Relaxed structures: LaNbO4

In LaNbO4, one La atom in 4 was replaced by Ba, Lu or Hf. All runs used one cell of 24 atoms, in which the atoms and the lattice relaxed.

LaNbO4 (C2/c), relaxed in PBEsol (GPAW):
{"group": "C2/c", "cell": {"a": 7.252, "b": 11.424, "c": 5.153, "beta": 130.36}, "sites": [["La", "4e", 0, 0.1301, 0.75], ["Nb", "4e", 0, 0.3988, 0.25], ["O", "8f", 0.1482, 0.2958, 0.1606], ["O", "8f", 0.2354, 0.4679, 0.69]]}

Ba substituting for La in LaNbO4 (C2/c), 1 in 4, spin-polarized, relaxed in PBEsol (GPAW) (doubtful):
24
Lattice="-0.0509 -5.7718 3.6818 -0.0509 5.7718 3.6818 -7.93 0 0.627" pbc="T T T"
O -2.581 -0.546 0.674
La -1.004 1.381 0.999
O -7.357 -0.546 1.95
O -4.537 0.526 2.596
O -1.224 3.229 2.689
O -0.835 -2.543 2.99
La -3.021 -1.389 2.973
Nb -2.932 4.049 2.973
O -4.693 3.317 3.094
O -5.296 -2.455 3.213
Nb -7.057 -1.723 3.333
O -1.405 0.534 3.274
O -3.252 -3.289 4.649
O -6.826 -0.581 4.744
Nb -1.055 1.685 4.681
O -2.699 2.597 4.857
Nb -5.02 -4.005 4.994
Ba -5.02 1.362 4.994
O -7.341 2.597 5.131
O -3.214 -0.581 5.244
O -6.788 -3.289 5.339
O -0.704 0.534 6.088
La -7.019 -1.389 7.015
O -5.502 0.526 7.392

Ba substituting for La in LaNbO4 (C2/c), 1 in 4, spin-polarized, relaxed in r2SCAN (VASP):
24
Lattice="-0.0385 -5.8211 3.7273 -0.0385 5.8211 3.7273 -7.9574 0 0.6077" pbc="T T T"
O -2.583 -0.545 0.687
La -1.004 1.399 1.008
O -7.383 -0.545 1.936
O -4.555 0.521 2.621
O -1.236 3.272 2.69
La -3.027 -1.405 3.007
Nb -2.929 4.111 3.008
O -0.811 -2.549 3.053
O -4.678 3.35 3.135
O -5.326 -2.472 3.215
Nb -7.076 -1.71 3.342
O -1.402 0.534 3.304
O -3.268 -3.333 4.668
Nb -1.043 1.671 4.735
O -6.829 -0.58 4.78
O -2.672 2.615 4.926
Nb -5.022 -4.067 5.039
Ba -5.022 1.382 5.039
O -7.371 2.615 5.152
O -3.214 -0.58 5.298
O -6.775 -3.333 5.41
O -0.683 0.534 6.166
La -7.017 -1.405 7.071
O -5.489 0.521 7.457

Lu substituting for La in LaNbO4 (C2/c), 1 in 4, relaxed in PBEsol (GPAW) (doubtful):
24
Lattice="0.1427 -5.6437 3.7586 0.1427 5.6437 3.7586 -7.4569 0 0.229" pbc="T T T"
O -2.586 -0.36 0.686
Nb -4.625 1.356 1.083
O -6.663 -0.36 1.48
O -4.92 -2.421 2.568
O -1.196 3.235 2.633
O -4.287 0.493 2.711
La -2.727 -1.417 2.906
Nb -6.378 -1.383 3.021
La -6.38 4.227 3.018
O -0.454 -2.408 3.062
O -1.043 0.375 3.211
O -4.187 3.223 3.356
O -5.968 -0.413 4.548
O -3.003 -3.214 4.565
O -6.622 2.309 4.594
La -0.754 -4.221 4.727
Nb -0.754 1.404 4.727
Lu -4.482 1.408 4.841
O -5.961 -3.214 5.118
O -2.996 -0.413 5.135
O -2.342 2.309 5.089
O -0.465 0.375 6.242
Nb -2.586 -1.383 6.662
O -4.677 0.493 6.972

Lu substituting for La in LaNbO4 (C2/c), 1 in 4, relaxed in r2SCAN (VASP) (doubtful: the cell's symmetry or starting geometry may have kept it from a lower structure):
24
Lattice="0.1291 -5.6935 3.7695 0.1291 5.6935 3.7695 -7.5464 0 0.26" pbc="T T T"
O -2.598 -0.383 0.685
Nb -4.684 1.398 1.105
O -6.77 -0.383 1.525
O -4.974 -2.447 2.601
O -1.213 3.264 2.648
O -4.337 0.508 2.723
La -2.768 -1.424 2.925
O -0.48 -2.43 3.072
Nb -6.463 -1.424 3.058
La -6.471 4.269 3.054
O -1.089 0.395 3.235
O -4.265 3.246 3.379
O -3.046 -3.237 4.596
O -6.045 -0.424 4.575
O -6.713 2.33 4.634
La -0.782 -4.265 4.744
Nb -0.782 1.443 4.744
Lu -4.555 1.417 4.874
O -2.397 2.33 5.115
O -6.064 -3.237 5.153
O -3.065 -0.424 5.174
O -0.474 0.395 6.254
Nb -2.647 -1.424 6.691
O -4.773 0.508 7.026
